Relaxed structures: Pb3Cd3STe5

In Pb3Cd3STe5, every Pb atom was replaced by Zn, Ge or Hg. Each began in the structure of Pb3Cd3STe5, and the atoms and the lattice relaxed within its symmetry.

Pb3Cd3STe5 (Pmmm), unstable to distortion according to a learned potential, relaxed in PBE:
{"group": "Pmmm", "cell": {"a": 4.451, "b": 6.201, "c": 13.444}, "sites": [["Cd", "1f", 0.5, 0.5, 0], ["Cd", "2t", 0.5, 0.5, 0.3535], ["Pb", "1c", 0, 0, 0.5], ["Pb", "2q", 0, 0, 0.1667], ["S", "1g", 0, 0.5, 0.5], ["Te", "1b", 0.5, 0, 0], ["Te", "2r", 0, 0.5, 0.175], ["Te", "2s", 0.5, 0, 0.3346]]}

Hg3Cd3STe5 (Pmmm), held on the lattice of Pb3Cd3STe5, relaxed in PBE:
{"group": "Pmmm", "cell": {"a": 4.451, "b": 6.201, "c": 13.445}, "sites": [["Cd", "1f", 0.5, 0.5, 0], ["Cd", "2t", 0.5, 0.5, 0.3643], ["Hg", "1c", 0, 0, 0.5], ["Hg", "2q", 0, 0, 0.1655], ["S", "1g", 0, 0.5, 0.5], ["Te", "1b", 0.5, 0, 0], ["Te", "2r", 0, 0.5, 0.1718], ["Te", "2s", 0.5, 0, 0.3469]]}
